Relaxed structures from a DFT study of Sn on As's site in As2Se3 (C2/m)

They can include metastable forms and reference structures, such as a clean host or a free molecule. Learned potentials proposed many of the starting structures, and made any amorphous part.

A periodic cell (As19Se30Sn, charge -1), relaxed in r2SCAN+rVV10:
50
Lattice="-0.8078 0 9.4708 6.8407 -9.333 0.0162 6.8407 9.333 0.0162" pbc="T T T"
Se 5.022 -5.56 0.302
Se 5.008 -1.859 0.344
Se 11.91 0.004 0.31
Se 5.008 1.867 0.343
Se 5.024 5.57 0.302
As 9.55 -3.729 1.29
As 9.598 0.004 1.323
As 9.547 3.738 1.29
As 2.668 -1.833 1.413
As 2.663 1.842 1.407
Se 7.031 -7.295 2.626
Se 7.029 7.301 2.628
Se 7.066 -3.627 2.686
Se 7.118 0.003 2.719
Se 7.064 3.635 2.685
Se 3.407 -3.742 3.227
Se 10.338 -1.866 3.216
Se 3.447 0.002 3.158
Se 10.335 1.871 3.216
Se 3.408 3.748 3.226
As 7.955 -5.54 4.018
As 7.953 5.545 4.019
As 8.092 -1.843 4.08
As 8.09 1.849 4.079
Sn 1.02 0.003 4.346
As 4.843 -5.567 5.426
As 4.797 -1.843 5.388
As 11.754 0.003 5.447
As 4.801 1.848 5.388
As 4.84 5.575 5.421
Se 9.453 -3.738 6.294
Se 2.573 -1.862 6.294
Se 9.477 0.004 6.338
Se 2.576 1.87 6.294
Se 9.454 3.744 6.294
Se 5.821 -3.687 6.735
Se 5.797 0.002 6.744
Se 5.819 3.695 6.734
Se 5.821 -7.443 6.803
Se 5.819 7.448 6.801
As 3.333 -3.703 8.205
As 10.201 -1.876 8.154
As 3.325 0.003 8.234
As 10.202 1.882 8.153
As 3.334 3.706 8.206
Se 7.873 -5.573 9.167
Se 7.891 -1.848 9.183
Se 1.001 0.003 9.217
Se 7.891 1.851 9.184
Se 7.873 5.578 9.167

A periodic cell (As19Se30Sn, charge +1), relaxed in r2SCAN+rVV10:
50
Lattice="-0.8078 0 9.4708 6.8407 -9.333 0.0162 6.8407 9.333 0.0162" pbc="T T T"
Se 5.039 -5.577 0.29
Se 4.957 -1.88 0.291
Se 11.911 0 0.302
Se 4.957 1.883 0.289
Se 5.039 5.579 0.288
As 9.489 -3.718 1.337
As 2.686 -1.871 1.35
As 9.573 0 1.34
As 2.686 1.874 1.347
As 9.488 3.72 1.339
Se 7.102 -3.701 2.687
Se 7.166 0 2.687
Se 7.102 3.7 2.688
Se 7.041 -7.495 2.964
Se 3.815 -0.001 2.989
Se 7.042 7.496 2.966
Se 3.436 -3.731 3.18
Se 10.333 -1.869 3.219
Se 10.332 1.867 3.22
Se 3.437 3.73 3.178
As 8.043 -5.543 4.118
As 8.092 -1.855 4.081
As 8.091 1.854 4.081
As 8.043 5.543 4.12
Sn 1.635 0.001 4.292
As 4.811 -5.61 5.416
As 4.84 -1.875 5.369
As 11.594 0.001 5.409
As 4.837 1.874 5.367
As 4.81 5.611 5.414
Se 2.488 -1.871 6.189
Se 2.489 1.871 6.19
Se 9.417 -3.698 6.287
Se 9.382 0.001 6.338
Se 9.416 3.698 6.288
Se 5.774 -0.001 6.702
Se 5.779 -7.479 6.767
Se 5.753 -3.69 6.771
Se 5.753 3.689 6.767
Se 5.778 7.481 6.765
As 3.317 -3.826 8.237
As 10.179 -1.836 8.181
As 3.271 -0.002 8.195
As 10.178 1.836 8.182
As 3.319 3.824 8.235
Se 7.837 -5.556 9.223
Se 7.849 -1.847 9.203
Se 1.002 -0.002 9.158
Se 7.85 1.846 9.202
Se 7.836 5.554 9.224

A periodic cell (As19Se30Sn, atomic moments summing to 0.7 μB), relaxed in r2SCAN+rVV10:
50
Lattice="-0.8078 0 9.4708 6.8407 -9.333 0.0162 6.8407 9.333 0.0162" pbc="T T T"
Se 5.039 -5.546 0.291
Se 4.984 -1.859 0.346
Se 11.935 0.004 0.316
Se 4.985 1.867 0.346
Se 5.039 5.554 0.291
As 9.539 -3.719 1.297
As 9.625 0.004 1.323
As 9.538 3.725 1.299
As 2.664 -1.843 1.386
As 2.664 1.852 1.382
Se 6.997 -7.317 2.726
Se 7.076 -3.636 2.669
Se 7.142 0.002 2.682
Se 7.076 3.644 2.669
Se 6.997 7.323 2.724
Se 3.506 0.005 3.136
Se 3.398 -3.733 3.209
Se 10.33 -1.865 3.219
Se 10.33 1.87 3.22
Se 3.399 3.739 3.209
As 7.967 -5.518 4.045
As 7.967 5.525 4.046
As 8.081 -1.838 4.071
As 8.08 1.843 4.069
Sn 1.143 0.001 4.319
As 4.857 -5.567 5.422
As 4.788 -1.851 5.395
As 11.709 0.004 5.449
As 4.788 1.858 5.396
As 4.859 5.573 5.423
Se 9.47 -3.717 6.307
Se 2.532 -1.857 6.271
Se 9.453 0.003 6.335
Se 2.533 1.864 6.272
Se 9.467 3.724 6.308
Se 5.776 0.003 6.74
Se 5.832 -7.448 6.784
Se 5.807 -3.681 6.757
Se 5.812 3.687 6.756
Se 5.835 7.457 6.783
As 3.327 -3.721 8.205
As 10.221 -1.858 8.159
As 3.287 0.004 8.223
As 10.219 1.864 8.158
As 3.329 3.725 8.201
Se 7.866 -5.557 9.178
Se 7.905 -1.837 9.167
Se 0.979 0.002 9.196
Se 7.903 1.842 9.167
Se 7.864 5.562 9.183

A periodic cell (As19Se30Sn, charge -1), relaxed in r2SCAN+rVV10:
50
Lattice="-0.8078 0 9.4708 6.8407 -9.333 0.0162 6.8407 9.333 0.0162" pbc="T T T"
Se 4.999 -5.633 0.298
Se 11.84 -0.001 0.346
Se 4.998 5.634 0.299
Se 5.052 -1.99 0.431
Se 5.051 1.99 0.428
As 9.479 -3.738 1.333
As 2.691 -1.845 1.322
As 9.504 0.001 1.298
As 2.687 1.843 1.319
As 9.477 3.739 1.337
Se 7.1 -3.763 2.738
Se 7.065 -0.001 2.708
Se 7.1 3.763 2.737
Se 7.102 -7.458 2.795
Se 7.101 7.457 2.797
Se 3.466 -3.785 3.21
Se 10.276 -1.852 3.167
Se 3.481 -0.001 3.194
Se 10.276 1.851 3.168
Se 3.466 3.783 3.209
As 8.06 -1.856 4.078
As 1.26 -0.001 4.128
As 8.058 1.855 4.075
As 8.106 -5.608 4.152
As 8.106 5.609 4.154
As 4.817 -1.941 5.33
As 4.815 1.942 5.331
As 4.83 -5.61 5.422
As 11.674 0 5.415
As 4.827 5.607 5.419
Se 2.582 -1.934 6.181
Se 9.422 0.001 6.229
Se 2.583 1.933 6.184
Se 9.44 -3.716 6.307
Se 9.442 3.715 6.31
Se 5.891 -0.003 6.551
Se 5.796 -7.49 6.781
Se 5.796 -3.749 6.76
Se 5.794 3.748 6.762
Se 5.793 7.487 6.779
Sn 3.447 -0.002 8.116
As 3.353 -3.764 8.243
As 10.147 -1.867 8.193
As 10.148 1.866 8.193
As 3.353 3.757 8.243
Se 7.845 -5.619 9.188
Se 7.812 -1.868 9.165
Se 7.813 1.865 9.165
Se 7.846 5.617 9.187
Se 0.899 -0.001 9.303

A periodic cell (As19Se30Sn, charge +1), relaxed in r2SCAN+rVV10:
50
Lattice="-0.8078 0 9.4708 6.8407 -9.333 0.0162 6.8407 9.333 0.0162" pbc="T T T"
Se 5.034 -5.623 0.313
Se 5.073 -1.89 0.323
Se 11.843 0.002 0.328
Se 5.072 1.892 0.325
Se 5.034 5.624 0.313
As 9.529 -3.699 1.296
As 2.698 -1.892 1.334
As 9.531 0.001 1.307
As 2.699 1.893 1.333
As 9.53 3.7 1.298
Se 7.089 -7.463 2.665
Se 7.053 -3.74 2.677
Se 7.046 0 2.714
Se 7.055 3.74 2.678
Se 7.09 7.462 2.665
Se 3.432 -3.742 3.229
Se 10.261 -1.871 3.206
Se 3.435 0 3.222
Se 10.262 1.868 3.206
Se 3.431 3.741 3.229
As 1.184 0 4.039
As 8.011 -5.598 4.057
As 8.018 -1.871 4.056
As 8.019 1.87 4.056
As 8.013 5.597 4.059
As 4.807 -1.926 5.313
As 4.807 1.925 5.313
As 4.849 -5.631 5.409
As 11.694 0 5.426
As 4.85 5.632 5.408
Se 9.457 -3.734 6.312
Se 2.595 -1.873 6.287
Se 9.456 -0.001 6.301
Se 2.595 1.873 6.288
Se 9.456 3.734 6.312
Se 5.829 -3.728 6.717
Se 5.731 0 6.698
Se 5.829 3.728 6.716
Se 5.812 -7.482 6.79
Se 5.813 7.481 6.788
Sn 3.368 0 8.126
As 3.39 -3.804 8.193
As 10.194 -1.855 8.165
As 10.193 1.854 8.165
As 3.389 3.803 8.192
Se 7.89 -5.602 9.173
Se 7.859 -1.867 9.164
Se 7.859 1.865 9.165
Se 7.889 5.599 9.174
Se 0.947 -0.003 9.254

A periodic cell (As19Se30Sn, atomic moments summing to 0.6 μB), relaxed in r2SCAN+rVV10:
50
Lattice="-0.8078 0 9.4708 6.8407 -9.333 0.0162 6.8407 9.333 0.0162" pbc="T T T"
Se 5.01 -5.631 0.295
Se 11.84 0.001 0.331
Se 5.009 5.632 0.297
Se 5.067 -1.931 0.371
Se 5.066 1.933 0.372
As 9.509 -3.714 1.307
As 2.701 -1.88 1.329
As 9.522 0.001 1.301
As 2.7 1.88 1.328
As 9.509 3.715 1.308
Se 7.088 -7.462 2.716
Se 7.053 -3.749 2.69
Se 7.043 0 2.7
Se 7.055 3.749 2.691
Se 7.089 7.461 2.717
Se 3.434 -3.767 3.21
Se 10.268 -1.859 3.193
Se 3.464 0 3.218
Se 10.27 1.857 3.193
Se 3.432 3.766 3.209
As 8.027 -1.864 4.043
As 8.028 1.863 4.044
As 8.036 -5.596 4.081
As 1.223 0 4.07
As 8.039 5.595 4.083
As 4.833 -1.932 5.336
As 4.833 1.934 5.336
As 4.84 -5.615 5.405
As 11.676 -0.001 5.414
As 4.839 5.615 5.406
Se 2.611 -1.889 6.242
Se 2.611 1.889 6.243
Se 9.449 -3.729 6.307
Se 9.426 0 6.257
Se 9.45 3.729 6.308
Se 5.812 0 6.634
Se 5.821 -3.752 6.743
Se 5.822 3.751 6.743
Se 5.807 -7.482 6.765
Se 5.808 7.48 6.765
Sn 3.393 0 8.132
As 3.382 -3.771 8.2
As 10.174 -1.854 8.161
As 10.174 1.852 8.161
As 3.382 3.771 8.199
Se 7.876 -5.609 9.175
Se 7.843 -1.865 9.153
Se 7.843 1.863 9.154
Se 7.876 5.606 9.176
Se 0.938 -0.002 9.265

A periodic cell (As39Se60Sn, atomic moments summing to 0.6 μB), relaxed in r2SCAN+rVV10:
100
Lattice="-13.6814 0 -0.0324 -6.0329 9.333 -9.487 -6.0329 -9.333 -9.487" pbc="T T T"
Se -13.874 0.003 -18.656
As -16.216 0.004 -17.675
Se -18.672 0.003 -16.261
Se -11.834 -1.867 -16.237
Se -11.836 1.867 -16.238
Se -15.44 -1.862 -15.815
Se -22.278 -0.002 -15.843
Se -15.437 1.86 -15.816
As -10.833 -3.734 -14.874
As -17.671 -1.856 -14.886
As -10.825 0.002 -14.869
As -17.669 1.866 -14.889
As -10.836 3.738 -14.874
As -20.926 -1.921 -13.682
As -20.926 1.914 -13.682
As -14.088 -3.734 -13.592
As -14.068 -0.004 -13.584
As -14.083 3.729 -13.592
Se -9.486 -5.604 -12.659
Se -16.322 -3.723 -12.667
Se -9.471 -1.9 -12.724
Se -16.308 0.003 -12.679
Se -9.471 1.903 -12.723
Se -16.316 3.726 -12.667
Se -9.487 5.608 -12.654
Se -19.926 -3.752 -12.271
Se -19.907 -0.005 -12.343
Se -19.925 3.746 -12.269
Se -13.09 -5.599 -12.225
Se -13.081 -1.869 -12.212
Se -13.079 1.864 -12.215
Se -13.088 5.599 -12.223
As -8.721 -7.479 -10.799
As -15.555 -5.598 -10.809
As -8.691 -3.771 -10.76
As -15.557 -1.866 -10.806
Sn -8.664 0 -10.817
As -15.554 1.862 -10.806
As -8.695 3.768 -10.756
As -15.552 5.593 -10.809
As -8.722 7.473 -10.797
Se -17.901 -1.866 -9.853
Se -17.9 1.864 -9.857
Se -11.057 -7.468 -9.81
Se -17.897 -5.604 -9.843
Se -11.042 -3.736 -9.805
Se -11.044 3.73 -9.805
Se -17.895 5.598 -9.842
Se -11.058 7.466 -9.81
Se -11.156 0.001 -9.715
Se -14.687 -7.462 -9.184
Se -7.842 -5.614 -9.168
Se -14.693 -3.729 -9.178
Se -14.705 0.001 -9.165
Se -14.69 3.735 -9.177
Se -7.844 5.619 -9.164
Se -14.686 7.469 -9.184
Se -7.812 -1.949 -9.098
Se -7.815 1.954 -9.097
As -17.029 -7.462 -8.211
As -10.189 -5.605 -8.175
As -17.037 -3.725 -8.215
As -10.197 -1.862 -8.167
As -17.041 0.005 -8.217
As -10.198 1.867 -8.166
As -17.036 3.73 -8.217
As -10.193 5.611 -8.172
As -17.028 7.467 -8.211
Se -12.637 -5.602 -6.772
Se -5.813 -3.736 -6.754
Se -12.636 -1.872 -6.752
Se -12.635 1.874 -6.751
Se -5.811 3.737 -6.753
Se -12.639 5.607 -6.768
Se -5.826 0.001 -6.748
Se -16.252 -5.586 -6.356
Se -16.267 -1.863 -6.353
Se -16.264 1.859 -6.353
Se -16.251 5.58 -6.357
Se -9.415 -3.746 -6.299
Se -9.41 -0.001 -6.309
Se -9.416 3.746 -6.3
As -11.644 -3.741 -5.381
As -4.815 -1.863 -5.39
As -11.642 0.003 -5.382
As -4.811 1.869 -5.388
As -11.642 3.749 -5.377
As -14.904 -3.717 -4.127
As -8.062 -1.871 -4.108
As -14.907 -0.004 -4.127
As -8.062 1.867 -4.109
As -14.904 3.707 -4.132
Se -10.294 -1.867 -3.184
Se -3.463 0.001 -3.175
Se -10.295 1.87 -3.185
Se -13.902 -1.858 -2.753
Se -13.903 1.853 -2.755
Se -7.062 0 -2.741
As -9.519 -0.002 -1.322
Se -11.862 -0.003 -0.346

A periodic cell (As39Se60Sn, charge +1), relaxed in r2SCAN+rVV10:
100
Lattice="-13.6814 0 -0.0324 -6.0329 9.333 -9.487 -6.0329 -9.333 -9.487" pbc="T T T"
Se -13.895 0 -18.658
As -16.226 0.003 -17.685
Se -11.855 -1.866 -16.266
Se -11.856 1.868 -16.265
Se -18.685 0 -16.238
Se -15.437 -1.865 -15.826
Se -22.293 0.001 -15.848
Se -15.436 1.866 -15.826
As -10.875 -3.741 -14.895
As -17.668 -1.868 -14.881
As -10.855 0.001 -14.896
As -17.667 1.868 -14.882
As -10.878 3.743 -14.895
As -20.946 -1.925 -13.718
As -20.944 1.927 -13.718
As -14.085 -3.732 -13.603
As -14.088 0 -13.593
As -14.086 3.731 -13.603
Se -9.499 -5.591 -12.653
Se -16.327 -3.728 -12.684
Se -9.467 -1.861 -12.684
Se -16.331 0 -12.68
Se -9.465 1.86 -12.684
Se -16.326 3.725 -12.683
Se -9.499 5.588 -12.652
Se -19.925 -3.743 -12.309
Se -19.993 0.002 -12.29
Se -19.923 3.745 -12.309
Se -13.096 -5.601 -12.236
Se -13.094 -1.863 -12.216
Se -13.093 1.862 -12.216
Se -13.095 5.6 -12.236
As -8.727 -7.478 -10.811
As -15.557 -5.6 -10.822
As -8.698 -3.791 -10.769
As -15.549 -1.866 -10.818
Sn -8.697 -0.001 -10.821
As -15.547 1.863 -10.817
As -8.699 3.787 -10.768
As -15.554 5.596 -10.822
As -8.728 7.471 -10.811
Se -11.061 -7.463 -9.825
Se -17.896 -5.588 -9.848
Se -11.045 -3.732 -9.818
Se -17.899 -1.869 -9.835
Se -11.138 0 -9.752
Se -17.899 1.869 -9.835
Se -11.044 3.73 -9.82
Se -17.895 5.587 -9.847
Se -11.061 7.465 -9.825
Se -14.692 -7.465 -9.194
Se -7.844 -5.606 -9.17
Se -14.688 -3.728 -9.192
Se -14.696 0 -9.177
Se -14.686 3.728 -9.192
Se -7.844 5.605 -9.168
Se -14.69 7.466 -9.195
Se -7.821 -1.9 -9.148
Se -7.82 1.899 -9.147
As -17.031 -7.465 -8.224
As -10.197 -5.614 -8.182
As -17.028 -3.717 -8.229
As -10.206 -1.88 -8.158
As -17.022 0.001 -8.2
As -10.207 1.883 -8.157
As -17.029 3.719 -8.231
As -10.197 5.619 -8.181
As -17.03 7.469 -8.224
Se -12.637 -5.604 -6.773
Se -5.817 -3.729 -6.765
Se -12.622 -1.873 -6.772
Se -12.622 1.874 -6.772
Se -5.816 3.731 -6.766
Se -12.637 5.604 -6.772
Se -5.816 0.002 -6.737
Se -16.265 -5.602 -6.31
Se -9.399 -3.739 -6.322
Se -16.253 -1.866 -6.343
Se -9.402 0.001 -6.307
Se -16.251 1.865 -6.341
Se -9.399 3.742 -6.321
Se -16.262 5.602 -6.31
As -11.633 -3.741 -5.386
As -4.808 -1.867 -5.38
As -11.629 0 -5.377
As -4.805 1.869 -5.379
As -11.632 3.741 -5.385
As -14.916 -3.716 -4.156
As -14.916 3.715 -4.157
As -8.067 -1.868 -4.127
As -14.908 -0.001 -4.147
As -8.068 1.867 -4.127
Se -10.305 -1.871 -3.195
Se -3.468 -0.002 -3.178
Se -10.306 1.87 -3.196
Se -13.91 -1.862 -2.776
Se -7.072 -0.001 -2.75
Se -13.909 1.858 -2.777
As -9.519 -0.002 -1.335
Se -11.864 0 -0.349

A periodic cell (As19Se30Sn, charge +1), relaxed in HSE06:
50
Lattice="-0.8078 0 9.4708 6.8407 -9.333 0.0162 6.8407 9.333 0.0162" pbc="T T T"
Se 5.012 -5.622 0.292
Se 5.05 -1.897 0.305
Se 11.825 0.002 0.315
Se 5.049 1.898 0.306
Se 5.012 5.623 0.293
As 9.548 -3.691 1.307
As 2.716 -1.891 1.339
As 9.55 0.002 1.318
As 2.717 1.894 1.339
As 9.548 3.693 1.308
Se 7.114 -7.457 2.68
Se 7.08 -3.728 2.687
Se 7.067 0 2.729
Se 7.082 3.728 2.688
Se 7.116 7.456 2.68
Se 3.439 -3.75 3.232
Se 10.268 -1.866 3.206
Se 3.443 0 3.215
Se 10.27 1.862 3.205
Se 3.437 3.748 3.23
As 8.034 -5.586 4.049
As 8.038 -1.868 4.05
As 1.206 0 4.032
As 8.039 1.867 4.049
As 8.036 5.585 4.051
As 4.784 -1.93 5.308
As 4.786 1.929 5.309
As 4.826 -5.625 5.407
As 11.674 0 5.438
As 4.827 5.625 5.407
Se 9.45 -3.73 6.318
Se 2.591 -1.868 6.277
Se 9.449 -0.001 6.309
Se 2.591 1.868 6.278
Se 9.449 3.73 6.318
Se 5.801 -3.731 6.694
Se 5.674 0 6.694
Se 5.802 3.73 6.694
Se 5.787 -7.476 6.772
Se 5.788 7.475 6.77
Sn 3.339 0 8.121
As 3.374 -3.806 8.192
As 10.179 -1.85 8.159
As 10.18 1.847 8.159
As 3.374 3.805 8.192
Se 7.915 -5.597 9.197
Se 7.887 -1.868 9.189
Se 7.886 1.867 9.191
Se 7.915 5.593 9.198
Se 0.98 -0.003 9.284

A periodic cell (As19Se30Sn, net moment 1 μB), relaxed in HSE06:
50
Lattice="-0.8078 0 9.4708 6.8407 -9.333 0.0162 6.8407 9.333 0.0162" pbc="T T T"
Se 4.989 -5.626 0.283
Se 11.814 0.001 0.314
Se 4.988 5.628 0.285
Se 5.049 -1.951 0.351
Se 5.048 1.952 0.352
As 9.525 -3.719 1.317
As 2.718 -1.871 1.329
As 9.533 0.002 1.3
As 2.717 1.872 1.328
As 9.526 3.722 1.317
Se 7.118 -7.457 2.728
Se 7.084 -3.739 2.703
Se 7.059 0 2.722
Se 7.086 3.739 2.703
Se 7.119 7.456 2.728
Se 3.45 -3.773 3.203
Se 10.267 -1.856 3.185
Se 3.47 0 3.203
Se 10.268 1.853 3.185
Se 3.448 3.771 3.202
As 8.043 -1.859 4.044
As 8.045 1.858 4.044
As 8.065 -5.586 4.07
As 1.243 -0.001 4.059
As 8.067 5.585 4.072
As 4.815 -1.935 5.339
As 4.814 1.936 5.339
As 4.821 -5.62 5.412
As 11.659 -0.001 5.423
As 4.821 5.619 5.413
Se 2.599 -1.912 6.218
Se 2.598 1.913 6.219
Se 9.441 -3.72 6.31
Se 9.427 0 6.27
Se 9.442 3.72 6.31
Se 5.784 0 6.64
Se 5.796 -3.755 6.73
Se 5.796 3.754 6.73
Se 5.784 -7.483 6.753
Se 5.785 7.481 6.753
Sn 3.366 0 8.112
As 3.362 -3.782 8.2
As 10.155 -1.856 8.16
As 10.156 1.854 8.159
As 3.361 3.781 8.2
Se 7.898 -5.612 9.198
Se 7.87 -1.873 9.175
Se 7.87 1.871 9.175
Se 7.898 5.609 9.199
Se 0.946 -0.002 9.316

A periodic cell (As19Se30Sn, charge -1), relaxed in HSE06:
50
Lattice="-0.8078 0 9.4708 6.8407 -9.333 0.0162 6.8407 9.333 0.0162" pbc="T T T"
Se 4.979 -5.639 0.279
Se 11.808 -0.001 0.331
Se 4.978 5.639 0.279
Se 5.026 -2.028 0.426
Se 5.026 2.029 0.422
As 2.701 -1.849 1.333
As 9.514 0.001 1.299
As 2.697 1.848 1.331
As 9.5 -3.733 1.351
As 9.498 3.734 1.353
Se 7.129 -3.741 2.742
Se 7.079 -0.001 2.731
Se 7.128 3.74 2.74
Se 7.125 -7.45 2.813
Se 7.123 7.449 2.815
Se 3.461 -3.803 3.21
Se 10.277 -1.841 3.171
Se 3.494 -0.001 3.179
Se 10.277 1.839 3.17
Se 3.462 3.799 3.21
As 8.112 -5.598 4.149
As 8.07 -1.845 4.076
As 1.284 -0.001 4.114
As 8.07 1.843 4.073
As 8.112 5.598 4.15
As 4.818 -1.94 5.317
As 4.816 1.941 5.317
As 4.806 -5.619 5.424
As 11.662 -0.001 5.43
As 4.804 5.617 5.421
Se 2.591 -1.953 6.149
Se 9.415 0 6.234
Se 2.591 1.952 6.152
Se 9.426 -3.703 6.31
Se 9.428 3.703 6.313
Se 5.886 -0.002 6.524
Se 5.777 -3.758 6.737
Se 5.775 3.757 6.738
Se 5.776 -7.487 6.769
Se 5.773 7.484 6.769
Sn 3.422 -0.002 8.098
As 3.342 -3.768 8.247
As 10.126 -1.865 8.189
As 10.127 1.861 8.188
As 3.341 3.762 8.247
Se 7.868 -5.613 9.214
Se 7.839 -1.873 9.181
Se 7.84 1.869 9.179
Se 7.869 5.61 9.214
Se 0.913 -0.002 9.371

A periodic cell (As19Se30Sn, charge +1), relaxed in DD-RSH-CAM:
50
Lattice="-0.8078 0 9.4708 6.8407 -9.333 0.0162 6.8407 9.333 0.0162" pbc="T T T"
Se 5.019 -5.625 0.288
Se 5.058 -1.904 0.307
Se 11.829 0.002 0.312
Se 5.057 1.906 0.309
Se 5.018 5.626 0.289
As 9.545 -3.692 1.308
As 2.712 -1.892 1.343
As 9.545 0.001 1.321
As 2.713 1.895 1.343
As 9.545 3.694 1.309
Se 7.119 -7.457 2.683
Se 7.084 -3.727 2.685
Se 7.073 0 2.728
Se 7.086 3.727 2.685
Se 7.12 7.455 2.683
Se 3.445 -3.753 3.235
Se 10.276 -1.866 3.212
Se 3.451 0 3.221
Se 10.277 1.863 3.211
Se 3.443 3.751 3.234
As 1.208 0 4.047
As 8.034 -5.583 4.06
As 8.04 -1.868 4.061
As 8.041 1.867 4.06
As 8.036 5.582 4.062
As 4.78 -1.931 5.294
As 4.781 1.93 5.295
As 4.823 -5.625 5.397
As 11.673 0 5.427
As 4.825 5.625 5.396
Se 9.442 -3.729 6.313
Se 2.581 -1.874 6.27
Se 9.444 -0.001 6.303
Se 2.582 1.874 6.272
Se 9.442 3.728 6.313
Se 5.796 -3.73 6.695
Se 5.678 0 6.684
Se 5.797 3.729 6.695
Se 5.783 -7.475 6.772
Se 5.785 7.475 6.77
Sn 3.343 0 8.122
As 3.379 -3.803 8.188
As 10.183 -1.85 8.157
As 10.184 1.848 8.157
As 3.379 3.802 8.187
Se 7.909 -5.596 9.199
Se 7.88 -1.866 9.191
Se 7.879 1.865 9.194
Se 7.908 5.593 9.2
Se 0.973 -0.003 9.29

A periodic cell (As19Se30Sn, net moment 1 μB), relaxed in DD-RSH-CAM:
50
Lattice="-0.8078 0 9.4708 6.8407 -9.333 0.0162 6.8407 9.333 0.0162" pbc="T T T"
Se 4.995 -5.627 0.28
Se 11.819 0.001 0.311
Se 4.994 5.628 0.282
Se 5.058 -1.951 0.351
Se 5.057 1.953 0.351
As 9.52 -3.72 1.317
As 2.714 -1.873 1.332
As 9.528 0.002 1.303
As 2.713 1.874 1.331
As 9.521 3.722 1.318
Se 7.124 -7.456 2.727
Se 7.087 -3.738 2.701
Se 7.065 0 2.721
Se 7.09 3.738 2.701
Se 7.126 7.455 2.728
Se 3.459 -3.771 3.207
Se 10.274 -1.857 3.19
Se 3.477 0 3.209
Se 10.276 1.854 3.19
Se 3.457 3.769 3.206
As 8.068 -5.585 4.081
As 8.046 -1.858 4.056
As 1.245 -0.001 4.073
As 8.048 1.857 4.056
As 8.07 5.584 4.082
As 4.812 -1.935 5.327
As 4.811 1.936 5.326
As 4.82 -5.618 5.402
As 11.657 -0.001 5.41
As 4.819 5.618 5.402
Se 2.589 -1.912 6.215
Se 2.589 1.913 6.216
Se 9.434 -3.721 6.305
Se 9.419 -0.001 6.264
Se 9.435 3.721 6.305
Se 5.782 0 6.639
Se 5.79 -3.752 6.731
Se 5.79 3.752 6.731
Se 5.779 -7.484 6.752
Se 5.779 7.482 6.752
Sn 3.368 0 8.115
As 3.366 -3.782 8.195
As 10.159 -1.856 8.158
As 10.16 1.854 8.157
As 3.365 3.781 8.195
Se 7.891 -5.612 9.2
Se 7.863 -1.872 9.177
Se 7.863 1.87 9.178
Se 7.891 5.609 9.2
Se 0.937 -0.002 9.318

A periodic cell (As19Se30Sn, charge -1), relaxed in DD-RSH-CAM:
50
Lattice="-0.8078 0 9.4708 6.8407 -9.333 0.0162 6.8407 9.333 0.0162" pbc="T T T"
Se 4.984 -5.637 0.276
Se 11.814 -0.001 0.327
Se 4.983 5.637 0.276
Se 5.037 -2.024 0.424
Se 5.036 2.025 0.42
As 2.697 -1.852 1.336
As 9.509 0.001 1.303
As 2.693 1.851 1.334
As 9.493 -3.733 1.352
As 9.492 3.733 1.353
Se 7.13 -3.741 2.742
Se 7.085 -0.001 2.73
Se 7.13 3.74 2.74
Se 7.135 -7.447 2.809
Se 7.133 7.445 2.811
Se 3.474 -3.797 3.211
Se 10.286 -1.841 3.175
Se 3.501 -0.001 3.185
Se 10.286 1.84 3.174
Se 3.474 3.793 3.211
As 8.075 -1.844 4.089
As 1.286 -0.001 4.127
As 8.074 1.842 4.087
As 8.12 -5.598 4.161
As 8.12 5.598 4.162
As 4.814 -1.939 5.308
As 4.812 1.94 5.307
As 4.804 -5.616 5.412
As 11.657 -0.001 5.415
As 4.801 5.614 5.409
Se 2.579 -1.946 6.15
Se 9.404 0 6.229
Se 2.579 1.945 6.153
Se 9.418 -3.706 6.305
Se 9.421 3.706 6.308
Se 5.878 -0.002 6.533
Se 5.77 -3.756 6.738
Se 5.768 3.755 6.738
Se 5.769 -7.488 6.766
Se 5.767 7.485 6.766
Sn 3.421 -0.002 8.107
As 3.345 -3.769 8.24
As 10.132 -1.863 8.186
As 10.133 1.86 8.185
As 3.344 3.763 8.24
Se 7.862 -5.613 9.215
Se 7.834 -1.873 9.184
Se 7.835 1.869 9.183
Se 7.864 5.61 9.215
Se 0.903 -0.002 9.37
